Relaxed structures: TiPt6Sn

In TiPt6Sn, one Sn atom in 4 was replaced by Al, In or Pb. All runs used one cell of 32 atoms, in which the atoms and the lattice relaxed.

Al substituting for Sn in TiPt6Sn (P4/mmm), 1 in 4, relaxed in r2SCAN:
{"group": "I4/mmm", "cell": {"a": 7.904, "c": 15.876}, "sites": [["Al", "2a", 0, 0, 0], ["Pt", "8f", 0.25, 0.25, 0.25], ["Pt", "8h", 0.2421, 0.2421, 0], ["Pt", "16n", 0, 0.2468, 0.1301], ["Pt", "16n", 0, 0.2506, 0.3702], ["Sn", "2b", 0, 0, 0.5], ["Sn", "4c", 0, 0.5, 0], ["Ti", "4d", 0, 0.5, 0.25], ["Ti", "4e", 0, 0, 0.2497]]}

Al substituting for Sn in TiPt6Sn (P4/mmm), 1 in 4, relaxed in PBEsol:
{"group": "I4/mmm", "cell": {"a": 7.862, "c": 15.806}, "sites": [["Al", "2a", 0, 0, 0], ["Pt", "8f", 0.25, 0.25, 0.25], ["Pt", "8h", 0.2425, 0.2425, 0], ["Pt", "16n", 0, 0.2469, 0.1301], ["Pt", "16n", 0, 0.2506, 0.3701], ["Sn", "2b", 0, 0, 0.5], ["Sn", "4c", 0, 0.5, 0], ["Ti", "4d", 0, 0.5, 0.25], ["Ti", "4e", 0, 0, 0.2498]]}

In substituting for Sn in TiPt6Sn (P4/mmm), 1 in 4, relaxed in r2SCAN:
{"group": "I4/mmm", "cell": {"a": 7.933, "c": 15.935}, "sites": [["In", "2a", 0, 0, 0], ["Pt", "8f", 0.25, 0.25, 0.25], ["Pt", "8h", 0.2487, 0.2487, 0.5], ["Pt", "16n", 0, 0.2497, 0.3686], ["Pt", "16n", 0, 0.2503, 0.1309], ["Sn", "2b", 0, 0, 0.5], ["Sn", "4c", 0, 0.5, 0], ["Ti", "4d", 0, 0.5, 0.25], ["Ti", "4e", 0, 0, 0.2488]]}

In substituting for Sn in TiPt6Sn (P4/mmm), 1 in 4, relaxed in PBEsol:
{"group": "I4/mmm", "cell": {"a": 7.89, "c": 15.862}, "sites": [["In", "2a", 0, 0, 0], ["Pt", "8f", 0.25, 0.25, 0.25], ["Pt", "8h", 0.2488, 0.2488, 0.5], ["Pt", "16n", 0, 0.2497, 0.3686], ["Pt", "16n", 0, 0.2503, 0.1309], ["Sn", "2b", 0, 0, 0.5], ["Sn", "4c", 0, 0.5, 0], ["Ti", "4d", 0, 0.5, 0.25], ["Ti", "4e", 0, 0, 0.2489]]}

Pb substituting for Sn in TiPt6Sn (P4/mmm), 1 in 4, relaxed in r2SCAN:
{"group": "I4/mmm", "cell": {"a": 7.948, "c": 16.019}, "sites": [["Pb", "2a", 0, 0, 0], ["Pt", "8f", 0.25, 0.25, 0.25], ["Pt", "8h", 0.2449, 0.2449, 0.5], ["Pt", "16n", 0, 0.2494, 0.368], ["Pt", "16n", 0, 0.2526, 0.132], ["Sn", "2b", 0, 0, 0.5], ["Sn", "4c", 0, 0.5, 0], ["Ti", "4d", 0, 0.5, 0.25], ["Ti", "4e", 0, 0, 0.2496]]}

Pb substituting for Sn in TiPt6Sn (P4/mmm), 1 in 4, relaxed in PBEsol:
{"group": "I4/mmm", "cell": {"a": 7.907, "c": 15.931}, "sites": [["Pb", "2a", 0, 0, 0], ["Pt", "8f", 0.25, 0.25, 0.25], ["Pt", "8h", 0.2454, 0.2454, 0.5], ["Pt", "16n", 0, 0.2495, 0.3681], ["Pt", "16n", 0, 0.2524, 0.132], ["Sn", "2b", 0, 0, 0.5], ["Sn", "4c", 0, 0.5, 0], ["Ti", "4d", 0, 0.5, 0.25], ["Ti", "4e", 0, 0, 0.2496]]}
